Crystal record: In5AlN3As3 (P3m1)

In5AlN3As3 was built from In5AlP3As3 (P3m1; itself made from InAs by substitution) by replacing P by N.

Method
We optimised the atoms and lattice with plane-wave r2SCAN in our DFT code, keeping the symmetry. For comparison we relaxed it with the hybrid HSE06 (our DFT code) and PBEsol (our DFT code).

Computing times, on virtual CPUs of a shared AMD EPYC server
Method | k-points | One run
r2SCAN (our DFT code) | 9×9×2 | 89 s on 1 CPU
PBEsol (our DFT code) | 9×9×2 | 67 s on 1 CPU
SCAN (VASP) | 9×9×2 | not given
HSE06 (our DFT code) | 9×9×2 | 68 s on 8 CPUs
One run is the wall time to compute the 12-atom cell from scratch, at fixed geometry with those k-points, plus any analysis of its bands, orbitals and charges, which differs between methods.

The hardness isn't simulated, but is estimated as 0.151 times the shear modulus, by Teter's empirical rule. In tests on known covalent crystals, that was typically within 20% of the measured hardness, and at times 50% off. It leaves out the hardening of real samples by alloying, dopants and other defects. HSE06 tends to make a metal's bands too wide and its moments too large, so a GGA is often nearer to measurement.

Properties
Formation energy (eV/atom): r2SCAN gives −0.081, HSE06 gives 0.030, PBEsol gives 0.048
Volume per atom (Å³): r2SCAN gives 20.57, HSE06 gives 20.47, PBEsol gives 20.37
Bulk modulus (GPa): PBEsol gives 82
Vickers hardness estimate (GPa): PBEsol gives 4.8

It has no band gap in r2SCAN. It has none in HSE06 either.

Stability
At 0 K, PBEsol finds no imaginary vibration at the zone centre.

Structure
Trigonal, P3m1 (No. 156), with a = 3.848 Å, c = 19.247 Å
Al 1c (2/3, 1/3, 0.7212)
N 1a (0, 0, 0.0226), 1b (1/3, 2/3, 0.1656), 1c (2/3, 1/3, 0.3082)
As 1a (0, 0, 0.4755), 1b (1/3, 2/3, 0.6745), 1c (2/3, 1/3, 0.8472)
In 1b (1/3, 2/3, 0.0533), 1c (2/3, 1/3, 0.1951), 1a (0, 0, 0.3373), 1b (1/3, 2/3, 0.5388), 1a (0, 0, 0.9109)